Relaxed structures: LaIn3

In LaIn3, every La atom was replaced by Sc, Y or Lu. Each began in the structure of LaIn3, and the atoms and the lattice relaxed within its symmetry.

LaIn3 (Pm-3m), relaxed in LDA (GPAW):
{"group": "Pm-3m", "cell": {"a": 4.646}, "sites": [["In", "3c", 0, 0.5, 0.5], ["La", "1a", 0, 0, 0]]}

YIn3 (Pm-3m), relaxed in LDA (GPAW):
{"group": "Pm-3m", "cell": {"a": 4.5}, "sites": [["In", "3c", 0, 0.5, 0.5], ["Y", "1a", 0, 0, 0]]}

ScIn3 (Pm-3m), held on the lattice of LaIn3, relaxed in PBEsol (VASP):
{"group": "Pm-3m", "cell": {"a": 4.704}, "sites": [["In", "3c", 0, 0.5, 0.5], ["Sc", "1a", 0, 0, 0]]}

ScIn3 (Pm-3m), held on the lattice of LaIn3, relaxed in LDA (GPAW):
{"group": "Pm-3m", "cell": {"a": 4.645}, "sites": [["In", "3c", 0, 0.5, 0.5], ["Sc", "1a", 0, 0, 0]]}
